Relaxed structures: InGa2Al

In InGa2Al, every Al atom was replaced by Si, Zn or Ge. Each began in the structure of InGa2Al, and the atoms and the lattice relaxed within its symmetry.

InGa2Al (Pmmm), relaxed in PBEsol:
{"group": "Pmmm", "cell": {"a": 2.98, "b": 3.064, "c": 8.568}, "sites": [["Al", "1d", 0.5, 0, 0.5], ["Ga", "2r", 0, 0.5, 0.2902], ["In", "1a", 0, 0, 0]]}

InGa2Si (Pmmm), unstable to distortion according to a learned potential, relaxed in PBEsol:
{"group": "Pmmm", "cell": {"a": 2.861, "b": 3.453, "c": 7.811}, "sites": [["Ga", "2r", 0, 0.5, 0.301], ["In", "1a", 0, 0, 0], ["Si", "1d", 0.5, 0, 0.5]]}

InGa2Zn (Pmmm), unstable to distortion according to a learned potential, relaxed in PBEsol:
{"group": "Pmmm", "cell": {"a": 2.85, "b": 3.153, "c": 8.47}, "sites": [["Ga", "2r", 0, 0.5, 0.2935], ["In", "1a", 0, 0, 0], ["Zn", "1d", 0.5, 0, 0.5]]}

InGa2Ge (Pmmm), relaxed in PBEsol:
{"group": "Pmmm", "cell": {"a": 2.934, "b": 3.557, "c": 7.794}, "sites": [["Ga", "2r", 0, 0.5, 0.2919], ["Ge", "1d", 0.5, 0, 0.5], ["In", "1a", 0, 0, 0]]}

InGa2Si (Pmmm), held on the lattice of InGa2Al, relaxed in r2SCAN:
{"group": "Pmmm", "cell": {"a": 2.993, "b": 3.07, "c": 8.589}, "sites": [["Ga", "2r", 0, 0.5, 0.301], ["In", "1a", 0, 0, 0], ["Si", "1d", 0.5, 0, 0.5]]}

InGa2Si (Pmmm), held on the lattice of InGa2Al, relaxed in PBEsol:
{"group": "Pmmm", "cell": {"a": 2.98, "b": 3.064, "c": 8.569}, "sites": [["Ga", "2r", 0, 0.5, 0.2983], ["In", "1a", 0, 0, 0], ["Si", "1d", 0.5, 0, 0.5]]}
